ZrNb3Si4 (Pm)

This crystal was built from ZrTi3Si4 (Pm; itself made from TiSi by substitution) by replacing Ti by Nb.

How was it computed?
VASP relaxed the cell in PBE, with PBE PAW potentials (Si, Zr_sv, Nb_sv), a 500 eV cutoff, Gaussian smearing of 0.1 eV. A copy was also relaxed with the machine-learned potential PET-MAD-S 1.6.

Computing times, on virtual CPUs of a shared server
Method | k-points | One run
PBE (VASP) | 7×10×5 | 3.3 min on 4 CPUs
PET-MAD-S 1.6 | n/a | under 1 s on 1 CPU
One run is the wall time to compute the 8-atom cell from scratch, at fixed geometry with those k-points, plus any analysis of its bands, orbitals and charges, which differs between methods.

The density of states is a broadened average over interpolated bands, and can be 20% or more from the value at the Fermi level itself.

Where are the atoms?
data_ZrNb3Si4
_symmetry_space_group_name_H-M 'Pm'
_symmetry_Int_Tables_number 6
_cell_length_a 5.118
_cell_length_b 3.765
_cell_length_c 6.66
_cell_angle_alpha 90
_cell_angle_beta 90.72
_cell_angle_gamma 90
loop_
_atom_site_label
_atom_site_fract_x
_atom_site_fract_y
_atom_site_fract_z
Si1 0.8646 0.5 0.4491
Si2 0.1381 0 0.5396
Si3 0.3554 0 0.0478
Si4 0.6403 0.5 0.9639
Nb1 0.3747 0.5 0.324
Nb2 0.8718 0 0.1779
Nb3 0.127 0.5 0.8211
Zr1 0.6281 0 0.6766

What does the calculation predict?
Method | Formation energy (eV/atom) | Volume per atom (Å³) | Bulk modulus (GPa) | Density of states at E_F (states/eV per atom)
PBE | −0.648 | 16.04 | n/a | 0.56
PET-MAD-S 1.6 | −0.742 | 15.77 | 176 | n/a

It has no band gap in PBE, and the states at the Fermi level are mainly Nb d.

What is known of its stability?
At 0 K, PET-MAD-S 1.6 finds no imaginary vibration in a supercell of 64 atoms.